Relaxed structures: Ga5BAs6

In Ga5BAs6, one B atom in 4 was replaced by Be, Mg or Ge. All runs used one cell of 48 atoms, in which the atoms and the lattice relaxed.

Be substituting for B in Ga5BAs6 (P3m1), 1 in 4, relaxed in PBEsol (GPAW):
{"group": "P3m1", "cell": {"a": 7.869, "c": 19.32}, "sites": [["As", "1a", 0, 0, 0.2941], ["As", "1a", 0, 0, 0.78], ["As", "1b", "1/3", "2/3", 0.4614], ["As", "1b", "1/3", "2/3", 0.9501], ["As", "1c", "2/3", "1/3", 0.1223], ["As", "1c", "2/3", "1/3", 0.6386], ["As", "3d", 0.0011, 0.5005, 0.7761], ["As", "3d", 0.1666, 0.3331, 0.1217], ["As", "3d", 0.174, 0.348, 0.6386], ["As", "3d", 0.3318, 0.1659, 0.4671], ["As", "3d", 0.3357, 0.1678, 0.9497], ["As", "3d", 0.5011, 0.0021, 0.2936], ["B", "3d", 0.0181, 0.509, 0.6685], ["Be", "1a", 0, 0, 0.6664], ["Ga", "1a", 0, 0, 0.1671], ["Ga", "1b", "1/3", "2/3", 0.336], ["Ga", "1b", "1/3", "2/3", 0.8231], ["Ga", "1c", "2/3", "1/3", 0.5118], ["Ga", "1c", "2/3", "1/3", 0.9959], ["Ga", "3d", 0.1662, 0.3323, 0.9943], ["Ga", "3d", 0.1701, 0.3401, 0.5119], ["Ga", "3d", 0.3324, 0.1662, 0.8226], ["Ga", "3d", 0.3327, 0.1663, 0.3403], ["Ga", "3d", 0.5001, 0.0002, 0.1667]]}

Mg substituting for B in Ga5BAs6 (P3m1), 1 in 4, relaxed in PBEsol (GPAW):
{"group": "P3m1", "cell": {"a": 7.942, "c": 19.283}, "sites": [["As", "1a", 0, 0, 0.2947], ["As", "1a", 0, 0, 0.7913], ["As", "1b", "1/3", "2/3", 0.458], ["As", "1b", "1/3", "2/3", 0.9515], ["As", "1c", "2/3", "1/3", 0.1238], ["As", "1c", "2/3", "1/3", 0.6388], ["As", "3d", 0.0034, 0.5017, 0.7762], ["As", "3d", 0.1665, 0.3329, 0.1222], ["As", "3d", 0.1846, 0.3693, 0.6368], ["As", "3d", 0.3322, 0.1661, 0.4677], ["As", "3d", 0.338, 0.169, 0.9511], ["As", "3d", 0.5016, 0.0032, 0.2937], ["B", "3d", 0.0283, 0.5141, 0.6685], ["Ga", "1a", 0, 0, 0.1669], ["Ga", "1b", "1/3", "2/3", 0.3328], ["Ga", "1b", "1/3", "2/3", 0.8244], ["Ga", "1c", "2/3", "1/3", 0.512], ["Ga", "1c", "2/3", "1/3", 0.9978], ["Ga", "3d", 0.1658, 0.3316, 0.9941], ["Ga", "3d", 0.1719, 0.3438, 0.5096], ["Ga", "3d", 0.3323, 0.1662, 0.3399], ["Ga", "3d", 0.3379, 0.169, 0.823], ["Ga", "3d", 0.5, 0.0001, 0.1665], ["Mg", "1a", 0, 0, 0.6598]]}

Ge substituting for B in Ga5BAs6 (P3m1), 1 in 4, spin-polarized, relaxed in PBEsol (GPAW):
{"group": "P3m1", "cell": {"a": 7.932, "c": 19.273}, "sites": [["As", "1a", 0, 0, 0.2954], ["As", "1a", 0, 0, 0.7865], ["As", "1b", "1/3", "2/3", 0.4587], ["As", "1b", "1/3", "2/3", 0.9525], ["As", "1c", "2/3", "1/3", 0.122], ["As", "1c", "2/3", "1/3", 0.6413], ["As", "3d", 0.0043, 0.5022, 0.7777], ["As", "3d", 0.1662, 0.3325, 0.1227], ["As", "3d", 0.188, 0.3759, 0.6355], ["As", "3d", 0.3348, 0.1674, 0.4678], ["As", "3d", 0.335, 0.1675, 0.9504], ["As", "3d", 0.5016, 0.0033, 0.2935], ["B", "3d", 0.019, 0.5095, 0.6704], ["Ga", "1a", 0, 0, 0.1677], ["Ga", "1b", "1/3", "2/3", 0.3328], ["Ga", "1b", "1/3", "2/3", 0.8257], ["Ga", "1c", "2/3", "1/3", 0.5141], ["Ga", "1c", "2/3", "1/3", 0.9954], ["Ga", "3d", 0.166, 0.3319, 0.9949], ["Ga", "3d", 0.1703, 0.3407, 0.5078], ["Ga", "3d", 0.3331, 0.1665, 0.3397], ["Ga", "3d", 0.339, 0.1695, 0.8229], ["Ga", "3d", 0.5005, 0.0011, 0.1661], ["Ge", "1a", 0, 0, 0.6599]]}
